Relaxed structures: GdIr2Si2

In GdIr2Si2, every Ir atom was replaced by Fe, Co or Ag. Each began in the structure of GdIr2Si2, and the atoms and the lattice relaxed within its symmetry.

GdAg2Si2 (I4/mmm), spin-polarized, relaxed in PBEsol:
{"group": "I4/mmm", "cell": {"a": 4.123, "c": 10.612}, "sites": [["Ag", "4d", 0, 0.5, 0.25], ["Gd", "2a", 0, 0, 0], ["Si", "4e", 0, 0, 0.3921]]}

GdAg2Si2 (I4/mmm), spin-polarized, relaxed in r2SCAN:
{"group": "I4/mmm", "cell": {"a": 4.159, "c": 10.737}, "sites": [["Ag", "4d", 0, 0.5, 0.25], ["Gd", "2a", 0, 0, 0], ["Si", "4e", 0, 0, 0.3931]]}

GdAg2Si2 (I4/mmm), spin-polarized, relaxed in HSE06:
{"group": "I4/mmm", "cell": {"a": 4.162, "c": 10.769}, "sites": [["Ag", "4d", 0, 0.5, 0.25], ["Gd", "2a", 0, 0, 0], ["Si", "4e", 0, 0, 0.3935]]}

GdCo2Si2 (P4/mmm), held on the lattice of GdIr2Si2, spin-polarized, relaxed in PBEsol:
{"group": "P4/mmm", "cell": {"a": 4.044, "c": 9.96}, "sites": [["Co", "4i", 0, 0.5, 0.2499], ["Gd", "1a", 0, 0, 0], ["Gd", "1d", 0.5, 0.5, 0.5], ["Si", "2g", 0, 0, 0.363], ["Si", "2h", 0.5, 0.5, 0.1359]]}
